Relaxed structures: Co3Pd

A uniaxial stress strained Co3Pd along [0001]. Positive strain is tensile. The atoms and the rest of the lattice relaxed, so that the only stress is the imposed one.

Co3Pd (P-3m1), -3% uniaxial strain along [0001], spin-polarized, relaxed in PBEsol (VASP):
{"group": "P-3m1", "cell": {"a": 2.582, "c": 31.696}, "sites": [["Co", "2d", "1/3", "2/3", 0.1019], ["Co", "2d", "1/3", "2/3", 0.2338], ["Co", "2d", "1/3", "2/3", 0.352], ["Co", "2d", "1/3", "2/3", 0.4704], ["Co", "2d", "1/3", "2/3", 0.5889], ["Co", "2d", "1/3", "2/3", 0.7077], ["Pd", "2d", "1/3", "2/3", 0.8323], ["Pd", "2d", "1/3", "2/3", 0.9631]]}

Co3Pd (P-3m1), -1.5% uniaxial strain along [0001], spin-polarized, relaxed in PBEsol (VASP):
{"group": "P-3m1", "cell": {"a": 2.57, "c": 32.186}, "sites": [["Co", "2d", "1/3", "2/3", 0.102], ["Co", "2d", "1/3", "2/3", 0.234], ["Co", "2d", "1/3", "2/3", 0.352], ["Co", "2d", "1/3", "2/3", 0.4704], ["Co", "2d", "1/3", "2/3", 0.5889], ["Co", "2d", "1/3", "2/3", 0.7076], ["Pd", "2d", "1/3", "2/3", 0.8322], ["Pd", "2d", "1/3", "2/3", 0.963]]}

Co3Pd (P-3m1), +1.5% uniaxial strain along [0001], spin-polarized, relaxed in PBEsol (VASP):
{"group": "P-3m1", "cell": {"a": 2.551, "c": 33.166}, "sites": [["Co", "2d", "1/3", "2/3", 0.1024], ["Co", "2d", "1/3", "2/3", 0.2347], ["Co", "2d", "1/3", "2/3", 0.3525], ["Co", "2d", "1/3", "2/3", 0.4705], ["Co", "2d", "1/3", "2/3", 0.5887], ["Co", "2d", "1/3", "2/3", 0.7072], ["Pd", "2d", "1/3", "2/3", 0.8316], ["Pd", "2d", "1/3", "2/3", 0.9628]]}

Co3Pd (P-3m1), +3% uniaxial strain along [0001], spin-polarized, relaxed in PBEsol (VASP):
{"group": "P-3m1", "cell": {"a": 2.543, "c": 33.656}, "sites": [["Co", "2d", "1/3", "2/3", 0.1027], ["Co", "2d", "1/3", "2/3", 0.2352], ["Co", "2d", "1/3", "2/3", 0.3528], ["Co", "2d", "1/3", "2/3", 0.4706], ["Co", "2d", "1/3", "2/3", 0.5886], ["Co", "2d", "1/3", "2/3", 0.7068], ["Pd", "2d", "1/3", "2/3", 0.8312], ["Pd", "2d", "1/3", "2/3", 0.9625]]}

Co3Pd (P-3m1), +3% uniaxial strain along [0001], other dimensions held, spin-polarized, relaxed in PBEsol (VASP):
{"group": "P-3m1", "cell": {"a": 2.56, "c": 33.656}, "sites": [["Co", "2d", "1/3", "2/3", 0.1027], ["Co", "2d", "1/3", "2/3", 0.2351], ["Co", "2d", "1/3", "2/3", 0.3527], ["Co", "2d", "1/3", "2/3", 0.4706], ["Co", "2d", "1/3", "2/3", 0.5886], ["Co", "2d", "1/3", "2/3", 0.7069], ["Pd", "2d", "1/3", "2/3", 0.8313], ["Pd", "2d", "1/3", "2/3", 0.9625]]}
